Relaxed structures: Au4CuInSn6

In Au4CuInSn6, one Au atom in 8 (site 1 of 4) was replaced by Li or Pt. All runs used one cell of 24 atoms, in which the atoms and the lattice relaxed.

Au4CuInSn6 (R3), relaxed in r2SCAN:
{"group": "R3", "cell": {"a": 7.662, "c": 16.454}, "sites": [["Au", "3a", 0, 0, 0.1611], ["Au", "3a", 0, 0, 0.3326], ["Au", "3a", 0, 0, 0.5015], ["Au", "3a", 0, 0, 0.6711], ["Cu", "3a", 0, 0, 0.8349], ["In", "3a", 0, 0, 0.9958], ["Sn", "9b", 0.0031, 0.341, 0.909], ["Sn", "9b", 0.0242, 0.6808, 0.4254]]}

Au4CuInSn6 (R3), relaxed in PBEsol:
{"group": "R3", "cell": {"a": 7.625, "c": 16.296}, "sites": [["Au", "3a", 0, 0, 0.1612], ["Au", "3a", 0, 0, 0.3327], ["Au", "3a", 0, 0, 0.5015], ["Au", "3a", 0, 0, 0.6709], ["Cu", "3a", 0, 0, 0.8347], ["In", "3a", 0, 0, 0.9954], ["Sn", "9b", 0.0031, 0.3418, 0.9099], ["Sn", "9b", 0.0233, 0.6804, 0.4246]]}

Au4CuInSn6 (R3), relaxed in HSE06:
{"group": "R3", "cell": {"a": 7.681, "c": 16.433}, "sites": [["Au", "3a", 0, 0, 0.1612], ["Au", "3a", 0, 0, 0.3324], ["Au", "3a", 0, 0, 0.5014], ["Au", "3a", 0, 0, 0.6713], ["Cu", "3a", 0, 0, 0.8349], ["In", "3a", 0, 0, 0.9955], ["Sn", "9b", 0.0023, 0.3422, 0.9097], ["Sn", "9b", 0.0228, 0.6811, 0.4247]]}

Li substituting for Au (site 1 of 4) in Au4CuInSn6 (R3), 1 in 8, relaxed in r2SCAN:
24
Lattice="-7.6386 0 0 3.8193 -6.6153 0 3.8193 -2.2051 10.9159" pbc="T T T"
In 3.819 -6.615 0.044
Au 0 -4.41 0.049
Sn 1.158 -6.545 1.483
Sn -2.428 -4.345 1.483
Sn 1.27 -2.34 1.483
Li 3.819 -6.615 2.724
Cu 0 -4.41 2.733
Au -3.819 -2.205 2.748
Sn -1.315 -6.658 3.999
Sn 2.604 -4.425 3.999
Sn -1.289 -2.148 3.999
Au 3.819 -6.615 5.318
In 0 -4.41 5.371
Au -3.819 -2.205 5.555
Sn 1.301 -6.766 6.939
Sn -2.691 -4.359 6.939
Sn 1.39 -2.105 6.939
Au 0 -4.41 8.086
Au 3.819 -6.615 8.166
Cu -3.819 -2.205 8.271
Sn -1.28 -6.572 9.436
Sn 2.512 -4.437 9.436
Sn -1.233 -2.221 9.436
Au 0 -4.41 10.898

Li substituting for Au (site 1 of 4) in Au4CuInSn6 (R3), 1 in 8, relaxed in PBEsol:
24
Lattice="-7.5998 0 0 3.7999 -6.5816 0 3.7999 -2.1939 10.8076" pbc="T T T"
In 3.8 -6.582 0.043
Au 0 -4.388 0.046
Sn 1.157 -6.514 1.464
Sn -2.42 -4.327 1.464
Sn 1.263 -2.323 1.464
Li 3.8 -6.582 2.693
Cu 0 -4.388 2.705
Au -3.8 -2.194 2.721
Sn -1.317 -6.625 3.96
Sn 2.595 -4.41 3.96
Sn -1.279 -2.129 3.96
Au 3.8 -6.582 5.278
In 0 -4.388 5.314
Au -3.8 -2.194 5.494
Sn 1.293 -6.727 6.859
Sn -2.673 -4.338 6.859
Sn 1.38 -2.098 6.859
Au 0 -4.388 8.011
Au 3.8 -6.582 8.087
Cu -3.8 -2.194 8.184
Sn -1.273 -6.539 9.356
Sn 2.499 -4.415 9.356
Sn -1.226 -2.21 9.356
Au 0 -4.388 10.792

Li substituting for Au (site 1 of 4) in Au4CuInSn6 (R3), 1 in 8, relaxed in HSE06:
24
Lattice="-7.6576 0 0 3.8288 -6.6317 0 3.8288 -2.2106 10.905" pbc="T T T"
In 3.829 -6.632 0.041
Au 0 -4.421 0.048
Sn 1.164 -6.576 1.462
Sn -2.448 -4.352 1.462
Sn 1.284 -2.336 1.462
Li 3.829 -6.632 2.72
Cu 0 -4.421 2.726
Au -3.829 -2.211 2.749
Sn -1.32 -6.688 4.012
Sn 2.623 -4.431 4.012
Sn -1.303 -2.144 4.012
Au 3.829 -6.632 5.316
In 0 -4.421 5.361
Au -3.829 -2.211 5.558
Sn 1.313 -6.772 6.911
Sn -2.692 -4.383 6.911
Sn 1.379 -2.109 6.911
Au 0 -4.421 8.079
Au 3.829 -6.632 8.156
Cu -3.829 -2.211 8.265
Sn -1.296 -6.575 9.448
Sn 2.513 -4.466 9.448
Sn -1.218 -2.222 9.448
Au 0 -4.421 10.886

Pt substituting for Au (site 1 of 4) in Au4CuInSn6 (R3), 1 in 8, relaxed in r2SCAN:
24
Lattice="-7.617 0 0 3.8085 -6.5965 0 3.8085 -2.1988 10.9636" pbc="T T T"
Au -3.808 -2.199 0.005
Au 0 -4.398 0.096
Sn 1.18 -6.53 1.562
Sn -2.437 -4.354 1.562
Sn 1.257 -2.309 1.562
Pt 3.808 -6.596 2.619
Cu 0 -4.398 2.769
Au -3.808 -2.199 2.776
Sn -1.377 -6.611 3.924
Sn 2.605 -4.483 3.924
Sn -1.228 -2.099 3.924
In 0 -4.398 5.389
Au 3.808 -6.596 5.47
Au -3.808 -2.199 5.539
Sn 1.277 -6.759 6.999
Sn -2.684 -4.323 6.999
Sn 1.407 -2.111 6.999
Au 0 -4.398 8.124
Au 3.808 -6.596 8.25
Cu -3.808 -2.199 8.264
Sn -1.279 -6.539 9.477
Sn 2.494 -4.434 9.477
Sn -1.215 -2.22 9.477
In -3.808 -2.199 10.9

Pt substituting for Au (site 1 of 4) in Au4CuInSn6 (R3), 1 in 8, relaxed in PBEsol:
24
Lattice="-7.5795 0 0 3.7898 -6.564 0 3.7898 -2.188 10.8584" pbc="T T T"
Au -3.79 -2.188 0.005
Au 0 -4.376 0.092
Sn 1.176 -6.5 1.531
Sn -2.427 -4.333 1.531
Sn 1.251 -2.296 1.531
Pt 3.79 -6.564 2.6
Cu 0 -4.376 2.742
Au -3.79 -2.188 2.744
Sn -1.367 -6.585 3.904
Sn 2.597 -4.455 3.904
Sn -1.23 -2.088 3.904
In 0 -4.376 5.335
Au 3.79 -6.564 5.421
Au -3.79 -2.188 5.48
Sn 1.272 -6.721 6.919
Sn -2.667 -4.305 6.919
Sn 1.395 -2.102 6.919
Au 0 -4.376 8.05
Au 3.79 -6.564 8.172
Cu -3.79 -2.188 8.178
Sn -1.274 -6.503 9.401
Sn 2.48 -4.416 9.401
Sn -1.205 -2.209 9.401
In -3.79 -2.188 10.79

Pt substituting for Au (site 1 of 4) in Au4CuInSn6 (R3), 1 in 8, relaxed in HSE06:
24
Lattice="-7.6281 0 0 3.814 -6.6061 0 3.814 -2.202 10.9529" pbc="T T T"
Au -3.814 -2.202 0.004
Au 0 -4.404 0.102
Sn 1.19 -6.548 1.554
Sn -2.452 -4.362 1.554
Sn 1.262 -2.301 1.554
Pt 3.814 -6.606 2.617
Cu 0 -4.404 2.77
Au -3.814 -2.202 2.768
Sn -1.383 -6.631 3.923
Sn 2.62 -4.488 3.923
Sn -1.237 -2.093 3.923
In 0 -4.404 5.383
Au 3.814 -6.606 5.464
Au -3.814 -2.202 5.53
Sn 1.286 -6.761 6.984
Sn -2.684 -4.339 6.984
Sn 1.398 -2.112 6.984
Au 0 -4.404 8.121
Au 3.814 -6.606 8.243
Cu -3.814 -2.202 8.252
Sn -1.289 -6.545 9.478
Sn 2.499 -4.45 9.478
Sn -1.209 -2.217 9.478
In -3.814 -2.202 10.887
